Crystal record: K2LaYTe4 (P2/m)

K2LaYTe4 was modelled from Rb2LaYTe4 (P2/m) by replacing Rb by K.

How was it computed?
We optimised the atoms and lattice with plane-wave r2SCAN in our DFT code, keeping the symmetry. We then ran the hybrid HSE06 (VASP) and TASK (VASP) on the result. For comparison we relaxed it with PBEsol (our DFT code).

Computing times, on virtual CPUs of a shared AMD EPYC server
Method | k-points | One run
r2SCAN (our DFT code) | 4×6×3 | 57 s on 1 CPU
PBEsol (our DFT code) | 4×6×3 | 55 s on 1 CPU
r2SCAN+D3(BJ)-ATM (our DFT code) | 4×6×3 | 39 s on 1 CPU
TASK (VASP) | 4×6×3 | not given
HSE06 (VASP) | 2×3×2 | not given
One run is the wall time to compute the 8-atom cell from scratch, at fixed geometry with those k-points, plus any analysis of its bands, orbitals and charges, which differs between methods.

Spin-orbit coupling is left out of the properties listed below, though the crystal holds Te. TASK is a meta-GGA for band gaps, whose exchange depends strongly on the kinetic energy density, with LDA correlation.

Where are the atoms?
data_K2LaYTe4
_symmetry_space_group_name_H-M 'P2/m'
_symmetry_Int_Tables_number 10
_cell_length_a 7.979
_cell_length_b 4.604
_cell_length_c 8.593
_cell_angle_alpha 90
_cell_angle_beta 108
_cell_angle_gamma 90
loop_
_atom_site_label
_atom_site_fract_x
_atom_site_fract_y
_atom_site_fract_z
K1 0 0 0
K2 0.5 0.5 0
Y1 0.5 0 0.5
Te1 0.2491 0 0.7162
Te2 0.2726 0.5 0.2886
La1 0 0.5 0.5

K has 6 Te at 3.50 to 3.59 Å; La has 6 Te at 3.23 to 3.24 Å; Y has 6 Te at 3.12 to 3.14 Å.

What does the calculation predict?
Property | r2SCAN | HSE06 | PBEsol | TASK
Band gap (eV) | 1.80 | 2.10 | 1.31 | 2.63
Formation energy (eV/atom) | −1.718 | n/a | −1.420 | n/a
Volume per atom (Å³) | 37.53 | n/a | 35.97 | n/a
Mean static permittivity | 12.0 | n/a | 13.3 | n/a
Bulk modulus (GPa) | n/a | n/a | 28 | n/a
Harmonic-mean hole mass (m_e) | 0.45 | n/a | 0.40 | 0.52

In r2SCAN the gap is nearly direct; the valence edge is mainly Te p; the conduction edge is mainly Y d and La d.

What is known of its stability?
At 0 K, r2SCAN finds no imaginary vibration at the zone centre.